Relaxed structures: Hf3Zr2N4

Biaxial strain was applied to Hf3Zr2N4 in the (001) plane. Positive strain is tensile. Indices refer to the conventional cell of the ordered crystal (C2/m). The atoms and the rest of the lattice relaxed, so that the only stress is the imposed one.

Hf3Zr2N4 (C2/m), relaxed in PBEsol (VASP):
{"group": "C2/m", "cell": {"a": 10.547, "b": 3.187, "c": 7.86, "beta": 119.28}, "sites": [["Hf", "2a", 0, 0, 0], ["Hf", "4i", 0.2034, 0, 0.8036], ["N", "4i", 0.1035, 0.5, 0.907], ["N", "4i", 0.1999, 0, 0.2919], ["Zr", "4i", 0.1056, 0.5, 0.3972]]}

Hf3Zr2N4 (C2/m), -2.4% biaxial strain in the (001) plane, relaxed in r2SCAN (VASP):
{"group": "C2/m", "cell": {"a": 10.338, "b": 3.122, "c": 8.005, "beta": 118.13}, "sites": [["Hf", "2a", 0, 0, 0], ["Hf", "4i", 0.2017, 0, 0.8016], ["N", "4i", 0.1048, 0.5, 0.9107], ["N", "4i", 0.1962, 0, 0.2864], ["Zr", "4i", 0.1054, 0.5, 0.4024]]}

Hf3Zr2N4 (C2/m), -2.4% biaxial strain in the (001) plane, relaxed in PBEsol (VASP):
{"group": "C2/m", "cell": {"a": 10.293, "b": 3.111, "c": 7.941, "beta": 118.47}, "sites": [["Hf", "2a", 0, 0, 0], ["Hf", "4i", 0.2036, 0, 0.804], ["N", "4i", 0.1035, 0.5, 0.9071], ["N", "4i", 0.1979, 0, 0.2913], ["Zr", "4i", 0.1046, 0.5, 0.4]]}

Hf3Zr2N4 (C2/m), -1.2% biaxial strain in the (001) plane, relaxed in r2SCAN (VASP):
{"group": "C2/m", "cell": {"a": 10.465, "b": 3.16, "c": 7.963, "beta": 118.58}, "sites": [["Hf", "2a", 0, 0, 0], ["Hf", "4i", 0.2019, 0, 0.8016], ["N", "4i", 0.1046, 0.5, 0.9106], ["N", "4i", 0.1972, 0, 0.2869], ["Zr", "4i", 0.1056, 0.5, 0.4012]]}

Hf3Zr2N4 (C2/m), -1.2% biaxial strain in the (001) plane, relaxed in PBEsol (VASP):
{"group": "C2/m", "cell": {"a": 10.42, "b": 3.149, "c": 7.898, "beta": 118.85}, "sites": [["Hf", "2a", 0, 0, 0], ["Hf", "4i", 0.2036, 0, 0.8039], ["N", "4i", 0.1035, 0.5, 0.9071], ["N", "4i", 0.1988, 0, 0.2915], ["Zr", "4i", 0.105, 0.5, 0.3987]]}

Hf3Zr2N4 (C2/m), +1.2% biaxial strain in the (001) plane, relaxed in r2SCAN (VASP):
{"group": "C2/m", "cell": {"a": 10.719, "b": 3.237, "c": 7.902, "beta": 119.67}, "sites": [["Hf", "2a", 0, 0, 0], ["Hf", "4i", 0.2017, 0, 0.801], ["N", "4i", 0.1045, 0.5, 0.9101], ["N", "4i", 0.1998, 0, 0.2881], ["Zr", "4i", 0.1065, 0.5, 0.3979]]}

Hf3Zr2N4 (C2/m), +1.2% biaxial strain in the (001) plane, relaxed in PBEsol (VASP):
{"group": "C2/m", "cell": {"a": 10.673, "b": 3.225, "c": 7.827, "beta": 119.77}, "sites": [["Hf", "2a", 0, 0, 0], ["Hf", "4i", 0.203, 0, 0.8032], ["N", "4i", 0.1036, 0.5, 0.9068], ["N", "4i", 0.2012, 0, 0.2923], ["Zr", "4i", 0.1062, 0.5, 0.3955]]}

Hf3Zr2N4 (C2/m), +2.4% biaxial strain in the (001) plane, relaxed in r2SCAN (VASP):
{"group": "C2/m", "cell": {"a": 10.846, "b": 3.275, "c": 7.881, "beta": 120.35}, "sites": [["Hf", "2a", 0, 0, 0], ["Hf", "4i", 0.201, 0, 0.8003], ["N", "4i", 0.1046, 0.5, 0.9097], ["N", "4i", 0.2016, 0, 0.2887], ["Zr", "4i", 0.1072, 0.5, 0.3957]]}

Hf3Zr2N4 (C2/m), +2.4% biaxial strain in the (001) plane, relaxed in PBEsol (VASP):
{"group": "C2/m", "cell": {"a": 10.799, "b": 3.264, "c": 7.798, "beta": 120.28}, "sites": [["Hf", "2a", 0, 0, 0], ["Hf", "4i", 0.2026, 0, 0.8027], ["N", "4i", 0.1037, 0.5, 0.9063], ["N", "4i", 0.2026, 0, 0.2928], ["Zr", "4i", 0.1068, 0.5, 0.3935]]}

Hf3Zr2N4 (C2/m), +2.4% biaxial strain in the (001) plane, other dimensions held, relaxed in r2SCAN (VASP):
{"group": "C2/m", "cell": {"a": 10.847, "b": 3.275, "c": 7.974, "beta": 119.66}, "sites": [["Hf", "2a", 0, 0, 0], ["Hf", "4i", 0.2028, 0, 0.802], ["N", "4i", 0.1046, 0.5, 0.9108], ["N", "4i", 0.1999, 0, 0.287], ["Zr", "4i", 0.1075, 0.5, 0.3973]]}

Hf3Zr2N4 (C2/m), +2.4% biaxial strain in the (001) plane, other dimensions held, relaxed in PBEsol (VASP):
{"group": "C2/m", "cell": {"a": 10.8, "b": 3.264, "c": 7.905, "beta": 119.87}, "sites": [["Hf", "2a", 0, 0, 0], ["Hf", "4i", 0.204, 0, 0.8042], ["N", "4i", 0.1036, 0.5, 0.9071], ["N", "4i", 0.2016, 0, 0.2916], ["Zr", "4i", 0.1073, 0.5, 0.3943]]}
